Computed properties of Ga3NPAs (Cm)

The starting structure is that of GaAs (F-43m), with 1/3 of the As replaced by P and 1/3 of the As replaced by N in one ordered arrangement.

Method
PBEsol: plane-wave DFT (VASP), gave the structure
PET-MAD-S 1.6: machine-learned potential, relaxed for itself

Computing times, on virtual CPUs of a shared server
Method | k-points | One run
PBEsol (VASP) | 8×8×3 | 2.3 min on 16 CPUs
PET-MAD-S 1.6 | n/a | under 1 s on 1 CPU
One run is the wall time to compute the 12-atom cell from scratch, at fixed geometry with those k-points, plus any analysis of its bands, orbitals and charges, which differs between methods.

The density of states is a broadened average over interpolated bands, and can be 20% or more from the value at the Fermi level itself. The formation energy's elemental references include orthorhombic P.

Structure
data_Ga3NPAs
_symmetry_space_group_name_H-M 'Cm'
_symmetry_Int_Tables_number 8
_cell_length_a 12.223
_cell_length_b 3.674
_cell_length_c 10.305
_cell_angle_alpha 90
_cell_angle_beta 114.89
_cell_angle_gamma 90
loop_
_atom_site_label
_atom_site_fract_x
_atom_site_fract_y
_atom_site_fract_z
N1 0.8346 0 0.0487
N2 0.8321 0 0.5352
P1 0.4972 0 0.3707
P2 0.1691 0 0.2099
Ga1 0.979 0 0.0113
Ga2 0.6858 0 0.3555
Ga3 0.9753 0 0.4963
Ga4 0.3338 0 0.6334
Ga5 0.6936 0 0.865
Ga6 0.3328 0 0.1451
As1 0.1693 0 0.706
As2 0.4974 0 0.8729

Stability
At 0 K, PET-MAD-S 1.6 finds no imaginary vibration in a supercell of 48 atoms.

Properties
Property | Method and value
Formation energy (eV/atom) | PBEsol gives −0.297, PET-MAD-S 1.6 gives −0.369
Volume per atom (Å³) | PBEsol gives 17.49, PET-MAD-S 1.6 gives 17.57
Bulk modulus (GPa) | PET-MAD-S 1.6 gives 95
Density of states within 0.4 eV of E_F (states/eV per atom) | PBEsol gives 0.03

It has no band gap in PBEsol, and the states at the Fermi level are mainly As p and Ga p.